Relaxed structures: Mg2Sn

In Mg2Sn, every Mg atom was replaced by Al, Ag or In. Each began in the structure of Mg2Sn, and the atoms and the lattice relaxed within its symmetry.

Mg2Sn (Fm-3m), relaxed in r2SCAN+D3(BJ)-ATM (our DFT code):
{"group": "Fm-3m", "cell": {"a": 6.728}, "sites": [["Mg", "8c", 0.25, 0.25, 0.25], ["Sn", "4a", 0, 0, 0]]}

Al2Sn (Fm-3m), unstable to distortion according to a learned potential, relaxed in PBEsol (our DFT code):
{"group": "Fm-3m", "cell": {"a": 6.612}, "sites": [["Al", "8c", 0.25, 0.25, 0.25], ["Sn", "4a", 0, 0, 0]]}

Al2Sn (Fm-3m), unstable to distortion according to a learned potential, relaxed in PBE (VASP):
{"group": "Fm-3m", "cell": {"a": 6.701}, "sites": [["Al", "8c", 0.25, 0.25, 0.25], ["Sn", "4a", 0, 0, 0]]}

Al2Sn (Fm-3m), unstable to distortion according to a learned potential, relaxed in r2SCAN+D3(BJ)-ATM (our DFT code):
{"group": "Fm-3m", "cell": {"a": 6.61}, "sites": [["Al", "8c", 0.25, 0.25, 0.25], ["Sn", "4a", 0, 0, 0]]}

Ag2Sn (Fm-3m), unstable to distortion according to a learned potential, relaxed in r2SCAN (our DFT code):
{"group": "Fm-3m", "cell": {"a": 6.472}, "sites": [["Ag", "8c", 0.25, 0.25, 0.25], ["Sn", "4a", 0, 0, 0]]}

Ag2Sn (Fm-3m), unstable to distortion according to a learned potential, relaxed in PBEsol (our DFT code):
{"group": "Fm-3m", "cell": {"a": 6.402}, "sites": [["Ag", "8c", 0.25, 0.25, 0.25], ["Sn", "4a", 0, 0, 0]]}

Ag2Sn (Fm-3m), unstable to distortion according to a learned potential, relaxed in PBE (VASP):
{"group": "Fm-3m", "cell": {"a": 6.545}, "sites": [["Ag", "8c", 0.25, 0.25, 0.25], ["Sn", "4a", 0, 0, 0]]}

Ag2Sn (Fm-3m), unstable to distortion according to a learned potential, relaxed in r2SCAN+D3(BJ)-ATM (our DFT code):
{"group": "Fm-3m", "cell": {"a": 6.44}, "sites": [["Ag", "8c", 0.25, 0.25, 0.25], ["Sn", "4a", 0, 0, 0]]}

In2Sn (Fm-3m), relaxed in r2SCAN+D3(BJ)-ATM (our DFT code):
{"group": "Fm-3m", "cell": {"a": 7.136}, "sites": [["In", "8c", 0.25, 0.25, 0.25], ["Sn", "4a", 0, 0, 0]]}

Al2Sn (Fm-3m), held on the lattice of Mg2Sn, relaxed in r2SCAN (our DFT code):
{"group": "Fm-3m", "cell": {"a": 6.761}, "sites": [["Al", "8c", 0.25, 0.25, 0.25], ["Sn", "4a", 0, 0, 0]]}

Al2Sn (Fm-3m), held on the lattice of Mg2Sn, relaxed in PBEsol (our DFT code):
{"group": "Fm-3m", "cell": {"a": 6.746}, "sites": [["Al", "8c", 0.25, 0.25, 0.25], ["Sn", "4a", 0, 0, 0]]}

Al2Sn (Fm-3m), held on the lattice of Mg2Sn, relaxed in PBE (VASP):
{"group": "Fm-3m", "cell": {"a": 6.81}, "sites": [["Al", "8c", 0.25, 0.25, 0.25], ["Sn", "4a", 0, 0, 0]]}

Al2Sn (Fm-3m), held on the lattice of Mg2Sn, relaxed in r2SCAN+D3(BJ)-ATM (our DFT code):
{"group": "Fm-3m", "cell": {"a": 6.728}, "sites": [["Al", "8c", 0.25, 0.25, 0.25], ["Sn", "4a", 0, 0, 0]]}
